Crystal record: In2LaPt (Cmcm)

This crystal was modelled from Mg2LaPd (Cmcm) by replacing Pd by Pt, then replacing Mg by In.

How was it computed?
r2SCAN: meta-GGA DFT, gave the structure
HSE06: hybrid DFT, relaxed for itself
PBEsol: plane-wave DFT, relaxed for itself
PET-MAD-S 1.6: machine-learned potential, relaxed for itself

Computing times, on virtual CPUs of a shared AMD EPYC server
Method | k-points | One run
r2SCAN | 9×9×4 | 89 s on 1 CPU
PBEsol | 9×9×4 | 42 s on 1 CPU
r2SCAN+SOC | 9×9×4 | 70 s on 4 CPUs
HSE06 | 7×7×3 | 49 s on 4 CPUs
PET-MAD-S 1.6 | n/a | under 1 s on 1 CPU
One run is the wall time to compute the 8-atom cell from scratch, at fixed geometry with those k-points, plus any analysis of its bands, orbitals and charges, which differs between methods.

HSE06 tends to make a metal's bands too wide and its moments too large, so a GGA is often nearer to measurement. The density of states is a broadened average over interpolated bands, and can be 20% or more from the value at the Fermi level itself.

Where are the atoms?
The crystal is orthorhombic (Cmcm). Its primitive cell in POSCAR format:
In2LaPt
1.0
2.3063 -5.454 0
2.3063 5.454 0
0 0 7.555
In Pt La
4 2 2
Direct
0.6413 0.3587 0.0521
0.3587 0.6413 0.9479
0.3587 0.6413 0.5521
0.6413 0.3587 0.4479
0.2093 0.7907 0.25
0.7907 0.2093 0.75
0.9253 0.0747 0.25
0.0747 0.9253 0.75

What is known of its stability?
At 0 K, PBEsol finds no imaginary vibration at the zone centre.

What does the calculation predict?
Property | r2SCAN | HSE06 | PBEsol | PET-MAD-S 1.6
Formation energy (eV/atom) | −0.897 | −0.933 | −0.784 | −0.903
Volume per atom (Å³) | 23.76 | 23.72 | 23.00 | 23.61
Bulk modulus (GPa) | n/a | n/a | 90 | 79
Density of states at E_F (states/eV per atom) | 0.62 | 0.46 | 0.66 | n/a
Shear modulus (GPa) | n/a | n/a | 33 | 34
Debye temperature from elasticity (K) | n/a | n/a | 210 | 216
Highest phonon at Γ (cm⁻¹) | n/a | 162 | 163 | 150

It has no band gap in r2SCAN, and the states at the Fermi level are mainly In p and La d. It has none in HSE06 either.